Relaxed structures: P

In pure P, every P atom was replaced by As or Sb. Each began in the structure of P, and the atoms and the lattice relaxed within its symmetry.

P (P2/m), relaxed in r2SCAN+D4 (VASP):
{"group": "P2/m", "cell": {"a": 4.508, "b": 3.282, "c": 5.602, "beta": 104.0}, "sites": [["P", "2m", 0.0309, 0, 0.3073], ["P", "2n", 0.356, 0.5, 0.3067]]}

P (P2/m), relaxed in optB88-vdW (CP2K):
{"group": "P2/m", "cell": {"a": 4.529, "b": 3.34, "c": 5.596, "beta": 101.66}, "sites": [["P", "2m", 0.0365, 0, 0.302], ["P", "2n", 0.3693, 0.5, 0.3017]]}

As (C2/m), relaxed in rVV10 (Quantum ESPRESSO):
{"group": "C2/m", "cell": {"a": 6.672, "b": 3.848, "c": 4.325, "beta": 121.0}, "sites": [["As", "4i", 0.2255, 0.5, 0.6762]]}

As (C2/m), relaxed in LDA (VASP):
{"group": "C2/m", "cell": {"a": 6.536, "b": 3.768, "c": 3.98, "beta": 123.11}, "sites": [["As", "4i", 0.2302, 0.5, 0.6924]]}

As (C2/m), relaxed in r2SCAN+D4 (VASP):
{"group": "C2/m", "cell": {"a": 6.515, "b": 3.757, "c": 4.182, "beta": 121.31}, "sites": [["As", "4i", 0.2261, 0.5, 0.6784]]}

As (C2/m), relaxed in optB88-vdW (CP2K):
{"group": "C2/m", "cell": {"a": 6.623, "b": 3.822, "c": 4.367, "beta": 120.42}, "sites": [["As", "4i", 0.2249, 0.5, 0.6742]]}

Sb (C2/m), relaxed in LDA (VASP):
{"group": "C2/m", "cell": {"a": 7.507, "b": 4.279, "c": 4.439, "beta": 124.5}, "sites": [["Sb", "4i", 0.2363, 0, 0.2085]]}

Sb (C2/m), relaxed in r2SCAN+D4 (VASP):
{"group": "C2/m", "cell": {"a": 7.524, "b": 4.309, "c": 4.556, "beta": 123.31}, "sites": [["Sb", "4i", 0.2326, 0, 0.1986]]}

Sb (C2/m), relaxed in optB88-vdW (CP2K):
{"group": "C2/m", "cell": {"a": 7.675, "b": 4.398, "c": 4.772, "beta": 121.99}, "sites": [["Sb", "4i", 0.2283, 0, 0.1882]]}
